Relaxed structures: Zr2TiAl

Films of Zr2TiAl with (110) faces were cut to different thicknesses. Each has the bulk's composition, and bare surfaces. The in-plane lattice was held at the bulk's, and all atoms relaxed.

Zr2TiAl (Fm-3m), spin-polarized, relaxed in r2SCAN+D3(BJ)-ATM:
{"group": "Fm-3m", "cell": {"a": 6.827}, "sites": [["Al", "4b", 0, 0, 0.5], ["Ti", "4a", 0, 0, 0], ["Zr", "8c", 0.25, 0.25, 0.25]]}

The (110) surface of Zr2TiAl (Fm-3m), 4.8 Å film, spin-polarized, relaxed in r2SCAN:
8
Lattice="4.8471 0 0 0 6.8549 0 0 0 15.3851" pbc="T T F"
Zr 0 1.7 6.303
Zr 0 5.155 6.303
Al 2.424 0 6.773
Ti 2.424 3.427 6.897
Ti 0 0 8.488
Al 0 3.427 8.612
Zr 2.424 1.728 9.082
Zr 2.424 5.127 9.082

The (110) surface of Zr2TiAl (Fm-3m), 4.8 Å film, spin-polarized, relaxed in PBEsol:
8
Lattice="4.7734 0 0 0 6.7505 0 0 0 15.3851" pbc="T T F"
Zr 0 1.786 6.329
Zr 0 4.964 6.329
Al 2.387 0 6.715
Ti 2.387 3.375 6.992
Ti 0 0 8.393
Al 0 3.375 8.67
Zr 2.387 1.589 9.056
Zr 2.387 5.162 9.056

The (110) surface of Zr2TiAl (Fm-3m), 4.8 Å film, spin-polarized, relaxed in r2SCAN+D3(BJ)-ATM:
8
Lattice="4.8273 0 0 0 6.8268 0 0 0 15.3851" pbc="T T F"
Zr 0 1.695 6.298
Zr 0 5.131 6.298
Al 2.414 0 6.774
Ti 2.414 3.413 6.902
Ti 0 0 8.484
Al 0 3.413 8.611
Zr 2.414 1.718 9.087
Zr 2.414 5.109 9.087

The (110) surface of Zr2TiAl (Fm-3m), 7.2 Å film, spin-polarized, relaxed in r2SCAN:
12
Lattice="4.8471 0 0 0 6.8549 0 0 0 17.7702" pbc="T T F"
Zr 0 1.686 6.473
Ti 2.424 3.427 6.549
Zr 0 5.169 6.473
Al 2.424 0 6.562
Ti 0 0 8.885
Zr 2.424 1.769 8.885
Al 0 3.427 8.885
Zr 2.424 5.086 8.885
Al 2.424 0 11.208
Ti 2.424 3.427 11.221
Zr 0 1.686 11.298
Zr 0 5.169 11.298

The (110) surface of Zr2TiAl (Fm-3m), 7.2 Å film, spin-polarized, relaxed in PBEsol:
12
Lattice="4.7734 0 0 0 6.7505 0 0 0 17.7702" pbc="T T F"
Al 2.387 0 6.589
Zr 0 1.695 6.584
Ti 2.387 3.375 6.572
Zr 0 5.056 6.584
Ti 0 0 8.885
Zr 2.387 1.741 8.885
Al 0 3.375 8.885
Zr 2.387 5.009 8.885
Al 2.387 0 11.182
Zr 0 1.695 11.186
Ti 2.387 3.375 11.198
Zr 0 5.056 11.186

The (110) surface of Zr2TiAl (Fm-3m), 7.2 Å film, spin-polarized, relaxed in r2SCAN+D3(BJ)-ATM:
12
Lattice="4.8273 0 0 0 6.8268 0 0 0 17.7702" pbc="T T F"
Zr 0 1.682 6.47
Zr 0 5.145 6.47
Al 2.414 0 6.564
Ti 2.414 3.413 6.554
Ti 0 0 8.885
Zr 2.414 1.759 8.885
Al 0 3.413 8.885
Zr 2.414 5.068 8.885
Al 2.414 0 11.207
Ti 2.414 3.413 11.216
Zr 0 1.682 11.3
Zr 0 5.145 11.3

The (110) surface of Zr2TiAl (Fm-3m), 9.5 Å film, spin-polarized, relaxed in r2SCAN:
16
Lattice="4.8471 0 0 0 6.8549 0 0 0 20.1553" pbc="T T F"
Zr 0 1.7 6.442
Zr 0 5.155 6.442
Al 2.424 0 6.614
Ti 2.424 3.427 6.651
Ti 0 0 8.703
Al 0 3.427 8.789
Zr 2.424 1.746 8.919
Zr 2.424 5.109 8.919
Zr 0 1.681 11.236
Zr 0 5.174 11.236
Al 2.424 0 11.367
Ti 2.424 3.427 11.453
Ti 0 0 13.504
Al 0 3.427 13.542
Zr 2.424 1.727 13.713
Zr 2.424 5.128 13.713

The (110) surface of Zr2TiAl (Fm-3m), 9.5 Å film, spin-polarized, relaxed in PBEsol:
16
Lattice="4.7734 0 0 0 6.7505 0 0 0 20.1553" pbc="T T F"
Zr 0 1.762 6.285
Zr 0 4.988 6.285
Al 2.387 0 6.682
Ti 2.387 3.375 6.786
Ti 0 0 8.434
Al 0 3.375 8.616
Zr 2.387 1.721 9.046
Zr 2.387 5.029 9.046
Zr 0 1.654 11.109
Zr 0 5.096 11.109
Al 2.387 0 11.54
Ti 2.387 3.375 11.722
Ti 0 0 13.369
Al 0 3.375 13.474
Zr 2.387 1.613 13.87
Zr 2.387 5.138 13.87
